Relaxed structures: Sr2CdBi2

In Sr2CdBi2, a fraction x of the Cd atoms was replaced by Zn. Every composition used one cell of 10 atoms with 2 of these sites, and the atoms and the lattice relaxed.

Sr2CdBi2 (Cmc21), relaxed in SOGGA11 (VASP):
{"group": "Cmc2_1", "cell": {"a": 4.968, "b": 18.713, "c": 8.216}, "sites": [["Bi", "4a", 0, 0.1733, 0.2477], ["Bi", "4a", 0, 0.4351, 0.2114], ["Cd", "4a", 0, 0.4052, 0.8421], ["Sr", "4a", 0, 0.0296, 0.9998], ["Sr", "4a", 0, 0.2035, 0.6715]]}

Sr2CdBi2 (Cmc21), relaxed in vdW-DF-cx (VASP):
{"group": "Cmc2_1", "cell": {"a": 4.901, "b": 18.179, "c": 7.652}, "sites": [["Bi", "4a", 0, 0.1741, 0.2281], ["Bi", "4a", 0, 0.4291, 0.226], ["Cd", "4a", 0, 0.4059, 0.8327], ["Sr", "4a", 0, 0.019, 0.0026], ["Sr", "4a", 0, 0.2023, 0.6831]]}

Sr2CdBi2 (Cmc21), relaxed in r2SCAN+D3(BJ)-ATM+SOC (our DFT code):
{"group": "Cmc2_1", "cell": {"a": 4.862, "b": 18.215, "c": 7.89}, "sites": [["Bi", "4a", 0, 0.1744, 0.2622], ["Bi", "4a", 0, 0.4306, 0.2785], ["Cd", "4a", 0, 0.4064, 0.6609], ["Sr", "4a", 0, 0.0238, 0.4961], ["Sr", "4a", 0, 0.2027, 0.8297]]}

Sr2CdBi2 (Cmc21), relaxed in HISS (our DFT code):
{"group": "Cmc2_1", "cell": {"a": 4.859, "b": 18.229, "c": 8.053}, "sites": [["Bi", "4a", 0, 0.173, 0.2461], ["Bi", "4a", 0, 0.4325, 0.2162], ["Cd", "4a", 0, 0.4072, 0.8413], ["Sr", "4a", 0, 0.0261, 0.002], ["Sr", "4a", 0, 0.2027, 0.6669]]}

Sr2CdBi2 (Cmc21), relaxed in optB88-vdW (CP2K):
{"group": "Cmc2_1", "cell": {"a": 4.958, "b": 18.518, "c": 7.871}, "sites": [["Bi", "4a", 0, 0.1746, 0.2299], ["Bi", "4a", 0, 0.4292, 0.226], ["Cd", "4a", 0, 0.4061, 0.8368], ["Sr", "4a", 0, 0.0209, 0.0047], ["Sr", "4a", 0, 0.2019, 0.675]]}

Sr4ZnCdBi4 (Cm), relaxed in PBEsol (our DFT code):
{"group": "Cm", "cell": {"a": 17.832, "b": 4.815, "c": 7.796, "beta": 91.15}, "sites": [["Bi", "2a", 0.0719, 0.5, 0.2922], ["Bi", "2a", 0.1663, 0, 0.7504], ["Bi", "2a", 0.3273, 0.5, 0.2564], ["Bi", "2a", 0.4318, 0, 0.7777], ["Cd", "2a", 0.4092, 0, 0.1624], ["Sr", "2a", 0.0232, 0, 0.0028], ["Sr", "2a", 0.2059, 0, 0.3263], ["Sr", "2a", 0.2947, 0.5, 0.8214], ["Sr", "2a", 0.4806, 0.5, 0.5029], ["Zn", "2a", 0.0891, 0.5, 0.6625]]}

Sr4ZnCdBi4 (Cm), relaxed in SOGGA11 (VASP):
{"group": "Cm", "cell": {"a": 18.405, "b": 4.906, "c": 8.257, "beta": 91.19}, "sites": [["Bi", "2a", 0.0674, 0.5, 0.3024], ["Bi", "2a", 0.1645, 0, 0.7378], ["Bi", "2a", 0.3277, 0.5, 0.2438], ["Bi", "2a", 0.4374, 0, 0.7885], ["Cd", "2a", 0.4084, 0, 0.157], ["Sr", "2a", 0.0322, 0, 0.0049], ["Sr", "2a", 0.2069, 0, 0.3342], ["Sr", "2a", 0.2933, 0.5, 0.8257], ["Sr", "2a", 0.4723, 0.5, 0.505], ["Zn", "2a", 0.0899, 0.5, 0.6557]]}

Sr4ZnCdBi4 (Cm), relaxed in vdW-DF-cx (VASP):
{"group": "Cm", "cell": {"a": 18.001, "b": 4.859, "c": 7.649, "beta": 91.01}, "sites": [["Bi", "2a", 0.0725, 0.5, 0.2885], ["Bi", "2a", 0.1673, 0, 0.7577], ["Bi", "2a", 0.3271, 0.5, 0.2672], ["Bi", "2a", 0.4308, 0, 0.7746], ["Cd", "2a", 0.4081, 0, 0.1675], ["Sr", "2a", 0.0202, 0, 0.0023], ["Sr", "2a", 0.2047, 0, 0.3137], ["Sr", "2a", 0.2956, 0.5, 0.8129], ["Sr", "2a", 0.4836, 0.5, 0.5031], ["Zn", "2a", 0.0901, 0.5, 0.6674]]}

Sr4ZnCdBi4 (Cm), relaxed in r2SCAN+D3(BJ)-ATM+SOC (our DFT code):
{"group": "Cm", "cell": {"a": 17.994, "b": 4.815, "c": 7.893, "beta": 91.13}, "sites": [["Bi", "2a", 0.0712, 0.5, 0.2914], ["Bi", "2a", 0.1669, 0, 0.7505], ["Bi", "2a", 0.3267, 0.5, 0.2567], ["Bi", "2a", 0.4323, 0, 0.778], ["Cd", "2a", 0.4085, 0, 0.1603], ["Sr", "2a", 0.0248, 0, 0.0011], ["Sr", "2a", 0.2053, 0, 0.3305], ["Sr", "2a", 0.2951, 0.5, 0.8253], ["Sr", "2a", 0.4791, 0.5, 0.5018], ["Zn", "2a", 0.0903, 0.5, 0.6595]]}

Sr4ZnCdBi4 (Cm), relaxed in HISS (our DFT code):
{"group": "Cm", "cell": {"a": 18.03, "b": 4.808, "c": 8.047, "beta": 90.94}, "sites": [["Bi", "2a", 0.0657, 0.5, 0.2172], ["Bi", "2a", 0.1722, 0, 0.7507], ["Bi", "2a", 0.3342, 0.5, 0.2558], ["Bi", "2a", 0.4308, 0, 0.705], ["Cd", "2a", 0.0909, 0.5, 0.8415], ["Sr", "2a", 0.0236, 0, 0.4972], ["Sr", "2a", 0.2045, 0, 0.171], ["Sr", "2a", 0.2951, 0.5, 0.6658], ["Sr", "2a", 0.473, 0.5, 0.9976], ["Zn", "2a", 0.41, 0, 0.3432]]}

Sr4ZnCdBi4 (Cm), relaxed in optB88-vdW (CP2K):
{"group": "Cm", "cell": {"a": 18.331, "b": 4.916, "c": 7.856, "beta": 91.05}, "sites": [["Bi", "2a", 0.0693, 0.5, 0.2261], ["Bi", "2a", 0.1736, 0, 0.7342], ["Bi", "2a", 0.3321, 0.5, 0.2424], ["Bi", "2a", 0.4279, 0, 0.7128], ["Cd", "2a", 0.0922, 0.5, 0.8368], ["Sr", "2a", 0.0179, 0, 0.4988], ["Sr", "2a", 0.2038, 0, 0.1799], ["Sr", "2a", 0.2959, 0.5, 0.6778], ["Sr", "2a", 0.4784, 0.5, 0.9998], ["Zn", "2a", 0.4089, 0, 0.3365]]}

Sr2ZnBi2 (Cmc21), relaxed in HSE06 (our DFT code):
{"group": "Cmc2_1", "cell": {"a": 4.781, "b": 17.844, "c": 8.014}, "sites": [["Bi", "4a", 0, 0.1655, 0.2586], ["Bi", "4a", 0, 0.432, 0.2077], ["Sr", "4a", 0, 0.0238, 0.9935], ["Sr", "4a", 0, 0.2069, 0.6714], ["Zn", "4a", 0, 0.4121, 0.8413]]}

Sr2ZnBi2 (Cmc21), relaxed in SOGGA11 (VASP):
{"group": "Cmc2_1", "cell": {"a": 4.84, "b": 18.12, "c": 8.266}, "sites": [["Bi", "4a", 0, 0.1633, 0.2312], ["Bi", "4a", 0, 0.4347, 0.3012], ["Sr", "4a", 0, 0.03, 0.5094], ["Sr", "4a", 0, 0.2098, 0.8293], ["Zn", "4a", 0, 0.4131, 0.6564]]}

Sr2ZnBi2 (Cmc21), relaxed in vdW-DF-cx (VASP):
{"group": "Cmc2_1", "cell": {"a": 4.807, "b": 17.803, "c": 7.655}, "sites": [["Bi", "4a", 0, 0.166, 0.2473], ["Bi", "4a", 0, 0.4293, 0.2115], ["Sr", "4a", 0, 0.0182, 0.9922], ["Sr", "4a", 0, 0.2068, 0.6897], ["Zn", "4a", 0, 0.4121, 0.832]]}

Sr2ZnBi2 (Cmc21), relaxed in r2SCAN+D3(BJ)-ATM+SOC (our DFT code):
{"group": "Cmc2_1", "cell": {"a": 4.76, "b": 17.767, "c": 7.893}, "sites": [["Bi", "4a", 0, 0.1657, 0.2449], ["Bi", "4a", 0, 0.4306, 0.2903], ["Sr", "4a", 0, 0.0223, 0.5065], ["Sr", "4a", 0, 0.2076, 0.8254], ["Zn", "4a", 0, 0.4122, 0.6604]]}

Sr2ZnBi2 (Cmc21), relaxed in HISS (our DFT code):
{"group": "Cmc2_1", "cell": {"a": 4.751, "b": 17.811, "c": 8.042}, "sites": [["Bi", "4a", 0, 0.1649, 0.2605], ["Bi", "4a", 0, 0.4328, 0.2066], ["Sr", "4a", 0, 0.0247, 0.9929], ["Sr", "4a", 0, 0.2067, 0.6706], ["Zn", "4a", 0, 0.4122, 0.8418]]}
